Relaxed structures: HfMnAu4

In HfMnAu4, one Hf atom in 4 was replaced by Sc, Zr or W. All runs used one cell of 24 atoms, in which the atoms and the lattice relaxed.

HfMnAu4 (P4/mmm), spin-polarized, relaxed in r2SCAN:
{"group": "P4/mmm", "cell": {"a": 3.489, "c": 8.721}, "sites": [["Au", "2g", 0, 0, 0.3398], ["Au", "2h", 0.5, 0.5, 0.1681], ["Hf", "1a", 0, 0, 0], ["Mn", "1d", 0.5, 0.5, 0.5]]}

Sc substituting for Hf in HfMnAu4 (P4/mmm), 1 in 4, spin-polarized, relaxed in r2SCAN:
{"group": "I4/mmm", "cell": {"a": 6.973, "c": 17.44}, "sites": [["Au", "4e", 0, 0, 0.1698], ["Au", "4e", 0, 0, 0.3293], ["Au", "8g", 0, 0.5, 0.1699], ["Au", "16m", 0.2493, 0.2493, 0.4159], ["Hf", "2b", 0, 0, 0.5], ["Hf", "4c", 0, 0.5, 0], ["Mn", "8f", 0.25, 0.25, 0.25], ["Sc", "2a", 0, 0, 0]]}

Sc substituting for Hf in HfMnAu4 (P4/mmm), 1 in 4, spin-polarized, relaxed in PBEsol:
{"group": "I4/mmm", "cell": {"a": 6.909, "c": 17.195}, "sites": [["Au", "4e", 0, 0, 0.17], ["Au", "4e", 0, 0, 0.3294], ["Au", "8g", 0, 0.5, 0.17], ["Au", "16m", 0.2496, 0.2496, 0.4147], ["Hf", "2b", 0, 0, 0.5], ["Hf", "4c", 0, 0.5, 0], ["Mn", "8f", 0.25, 0.25, 0.25], ["Sc", "2a", 0, 0, 0]]}

Zr substituting for Hf in HfMnAu4 (P4/mmm), 1 in 4, spin-polarized, relaxed in r2SCAN:
{"group": "I4/mmm", "cell": {"a": 6.986, "c": 17.461}, "sites": [["Au", "4e", 0, 0, 0.1699], ["Au", "4e", 0, 0, 0.3296], ["Au", "8g", 0, 0.5, 0.1699], ["Au", "16m", 0.2486, 0.2486, 0.4157], ["Hf", "2b", 0, 0, 0.5], ["Hf", "4c", 0, 0.5, 0], ["Mn", "8f", 0.25, 0.25, 0.25], ["Zr", "2a", 0, 0, 0]]}

Zr substituting for Hf in HfMnAu4 (P4/mmm), 1 in 4, spin-polarized, relaxed in PBEsol:
{"group": "I4/mmm", "cell": {"a": 6.914, "c": 17.239}, "sites": [["Au", "4e", 0, 0, 0.17], ["Au", "4e", 0, 0, 0.3293], ["Au", "8g", 0, 0.5, 0.1702], ["Au", "16m", 0.2487, 0.2487, 0.4141], ["Hf", "2b", 0, 0, 0.5], ["Hf", "4c", 0, 0.5, 0], ["Mn", "8f", 0.25, 0.25, 0.25], ["Zr", "2a", 0, 0, 0]]}

W substituting for Hf in HfMnAu4 (P4/mmm), 1 in 4, spin-polarized, relaxed in r2SCAN:
{"group": "I4/mmm", "cell": {"a": 6.923, "c": 17.477}, "sites": [["Au", "4e", 0, 0, 0.1689], ["Au", "4e", 0, 0, 0.33], ["Au", "8g", 0, 0.5, 0.1701], ["Au", "16m", 0.2499, 0.2499, 0.0838], ["Hf", "2b", 0, 0, 0.5], ["Hf", "4c", 0, 0.5, 0], ["Mn", "8f", 0.25, 0.25, 0.25], ["W", "2a", 0, 0, 0]]}

W substituting for Hf in HfMnAu4 (P4/mmm), 1 in 4, spin-polarized, relaxed in PBEsol:
{"group": "I4/mmm", "cell": {"a": 6.835, "c": 17.349}, "sites": [["Au", "4e", 0, 0, 0.1689], ["Au", "4e", 0, 0, 0.3293], ["Au", "8g", 0, 0.5, 0.1706], ["Au", "16m", 0.2499, 0.2499, 0.0853], ["Hf", "2b", 0, 0, 0.5], ["Hf", "4c", 0, 0.5, 0], ["Mn", "8f", 0.25, 0.25, 0.25], ["W", "2a", 0, 0, 0]]}
